La2GaScO6 (R-3)

This crystal was modelled from La2GaAlO6 (R-3; itself made from LaAlO3 by substitution) by replacing Al by Sc.

Structure relaxed by LDA in the program Quantum ESPRESSO. Relaxed separately: the machine-learned potential MACE-MPA-0.

Computing times, on virtual CPUs of a shared server
Method | k-points | One run
LDA (Quantum ESPRESSO) | 6×6×6 | 3.1 min on 4 CPUs
MACE-MPA-0 | n/a | under 1 s on 1 CPU
One run is the wall time to compute the 10-atom cell from scratch, at fixed geometry with those k-points, plus any analysis of its bands, orbitals and charges, which differs between methods.

The crystal is trigonal (R-3). Its primitive cell in extended XYZ format, in Å:
10
Lattice="2.7933 1.6127 4.446 -2.7933 1.6127 4.446 0 -3.2255 4.446" pbc="T T T"
O 1.569 -0.417 7.772
O -1.146 -1.15 7.772
O -0.423 1.567 7.772
O -1.569 0.417 5.566
O 0.423 -1.567 5.566
O 1.146 1.15 5.566
Sc 0 0 0
Ga 0 0 6.669
La 0 0 3.367
La 0 0 9.971

La has 3 O at 2.37 Å; Sc has 6 O at 2.05 Å; Ga has 6 O at 1.96 Å.

Property | Method and value
Band gap (eV) | LDA gives 4.46
Formation energy (eV/atom) | LDA gives −3.481, MACE-MPA-0 gives −3.250
Volume per atom (Å³) | LDA gives 12.02, MACE-MPA-0 gives 12.77

In LDA the gap is direct; the valence edge is mainly O p; the conduction edge is mainly La f and Sc d.

At 0 K, MACE-MPA-0 finds it unstable against strain.